VZr2Se5S (Cm)

VZr2Se5S was modelled from HfZr2S6 (P-31m; itself made from ZrS2 by substitution) by replacing Hf by V, then replacing 83.3% of the S by Se in an ordered pattern.

Method
Our DFT code relaxed the cell in r2SCAN+D3(BJ), with our DFT code's soft PAW datasets, plane waves to 500 eV, Gaussian smearing of 0.1 eV. A copy was also relaxed with the hybrid HSE06+D3(BJ) (our DFT code) and rVV10 (our DFT code).

Computing times, on virtual CPUs of a shared AMD EPYC server
Method | k-points | One run
r2SCAN+D3(BJ) (our DFT code) | 6×6×6 | 3.3 min on 4 CPUs
rVV10 (our DFT code) | 6×6×6 | 1.9 min on 2 CPUs
r2SCAN (our DFT code) | 6×6×6 | 2.5 min on 2 CPUs
HSE12s (our DFT code) | 6×6×6 | 2.9 min on 16 CPUs
HSE06+D3(BJ) (our DFT code) | 6×6×6 | 2.4 min on 16 CPUs
HSE06+D3(BJ) (VASP) | 4×4×3 | not given
PBEsol+DMFT (w2dynamics) | 6×6×6 | not given
One run is the wall time to compute the 9-atom cell from scratch, at fixed geometry with those k-points, plus any analysis of its bands, orbitals and charges, which differs between methods. DMFT's k-points and times are for primitive cells, which can have fewer atoms, and one run covers its bands and all the iterations of its loop.

r2SCAN+D3(BJ) tends to overstate a metal's moments. The formation energy's elemental references include the S8 molecule. HSE06+D3(BJ) (our DFT code): In tests on layered crystals, this functional made a layer's own lattice about 1% too small, and put the layers about 3% too close. HSE06+D3(BJ) tends to make a metal's bands too wide and its moments too large, so a GGA is often nearer to measurement. Bulk VZr2Se5S was computed with parallel spins. At its relaxed geometry under rVV10, the lower of two antiparallel starts ends about 40 meV per magnetic atom higher, and no other order was tried. A review of the runs doubts the spin moment per atom, band gap and formation energy from HSE12s (our DFT code), as the run may have ended in a false, metastable or unconverged electronic or spin state.

Structure
The crystal is monoclinic, Cm (No. 8), with a = 6.324 Å, b = 10.999 Å, c = 6.053 Å, β = 90.3°. Its sites are Se 4b (0.162, 0.1620, 0.257), 4b (0.342, 0.3411, 0.739), 2a (0.688, 0, 0.253); S 2a (0.317, 0, 0.769); Zr 4b (0.494, 0.1651, 0.993); V 2a (0.998, 0, 0.999).

Properties
Formation energy (eV/atom): r2SCAN+D3(BJ) gives −1.322, HSE06+D3(BJ) gives −1.316, rVV10 gives −1.100
Spin moment per atom (μB): r2SCAN+D3(BJ) gives 0.12, HSE06+D3(BJ) gives 0.11, rVV10 gives 0.12
Volume per atom (Å³): r2SCAN+D3(BJ) gives 23.39, HSE06+D3(BJ) gives 21.97, rVV10 gives 23.84
Bulk modulus (GPa): rVV10 gives 37

It has no band gap in r2SCAN+D3(BJ), and the states at the Fermi level are mainly V d and Se p. It has none in HSE12s or HSE06+D3(BJ) either. Dynamical mean-field theory (PBEsol+DMFT in w2dynamics; U = 4.9 eV and J = 0.64 eV on V d; a static U of 3 eV on S p and 3 eV on Se p) describes the paramagnet at 600 K. Such results depend on U and J, and some true Mott insulators stay metals. The paramagnet is a metal whose quasiparticles are damped, so its mass enhancement is rough. It has a mass enhancement of 2.1 and unscreened d moments of up to 1.2 μB.

Stability
At 0 K, r2SCAN+D3(BJ) finds no imaginary vibration at the zone centre.